Relaxed structures: Hf4O

In Hf4O, every O atom was replaced by S or Se. Each began in the structure of Hf4O, and the atoms and the lattice relaxed within its symmetry.

Hf4O (Pm-3m), relaxed in r2SCAN (VASP):
{"group": "Pm-3m", "cell": {"a": 4.482}, "sites": [["Hf", "1a", 0, 0, 0], ["Hf", "3c", 0, 0.5, 0.5], ["O", "1b", 0.5, 0.5, 0.5]]}

Hf4O (Pm-3m), relaxed in PBEsol (VASP):
{"group": "Pm-3m", "cell": {"a": 4.44}, "sites": [["Hf", "1a", 0, 0, 0], ["Hf", "3c", 0, 0.5, 0.5], ["O", "1b", 0.5, 0.5, 0.5]]}

Hf4O (Pm-3m), relaxed in r2SCAN+rVV10 (VASP):
{"group": "Pm-3m", "cell": {"a": 4.472}, "sites": [["Hf", "1a", 0, 0, 0], ["Hf", "3c", 0, 0.5, 0.5], ["O", "1b", 0.5, 0.5, 0.5]]}

Hf4O (Pm-3m), relaxed in SCAN+rVV10 (VASP):
{"group": "Pm-3m", "cell": {"a": 4.436}, "sites": [["Hf", "1a", 0, 0, 0], ["Hf", "3c", 0, 0.5, 0.5], ["O", "1b", 0.5, 0.5, 0.5]]}

Hf4S (Pm-3m), relaxed in PBEsol (VASP):
{"group": "Pm-3m", "cell": {"a": 4.733}, "sites": [["Hf", "1a", 0, 0, 0], ["Hf", "3c", 0, 0.5, 0.5], ["S", "1b", 0.5, 0.5, 0.5]]}

Hf4S (Pm-3m), relaxed in r2SCAN+rVV10 (VASP):
{"group": "Pm-3m", "cell": {"a": 4.754}, "sites": [["Hf", "1a", 0, 0, 0], ["Hf", "3c", 0, 0.5, 0.5], ["S", "1b", 0.5, 0.5, 0.5]]}

Hf4S (Pm-3m), relaxed in SCAN+rVV10 (VASP):
{"group": "Pm-3m", "cell": {"a": 4.734}, "sites": [["Hf", "1a", 0, 0, 0], ["Hf", "3c", 0, 0.5, 0.5], ["S", "1b", 0.5, 0.5, 0.5]]}

Hf4Se (Pm-3m), unstable to distortion according to a learned potential, relaxed in PBEsol (VASP):
{"group": "Pm-3m", "cell": {"a": 4.869}, "sites": [["Hf", "1a", 0, 0, 0], ["Hf", "3c", 0, 0.5, 0.5], ["Se", "1b", 0.5, 0.5, 0.5]]}

Hf4Se (Pm-3m), unstable to distortion according to a learned potential, relaxed in r2SCAN+rVV10 (VASP):
{"group": "Pm-3m", "cell": {"a": 4.887}, "sites": [["Hf", "1a", 0, 0, 0], ["Hf", "3c", 0, 0.5, 0.5], ["Se", "1b", 0.5, 0.5, 0.5]]}

Hf4Se (Pm-3m), unstable to distortion according to a learned potential, relaxed in SCAN+rVV10 (VASP):
{"group": "Pm-3m", "cell": {"a": 4.862}, "sites": [["Hf", "1a", 0, 0, 0], ["Hf", "3c", 0, 0.5, 0.5], ["Se", "1b", 0.5, 0.5, 0.5]]}
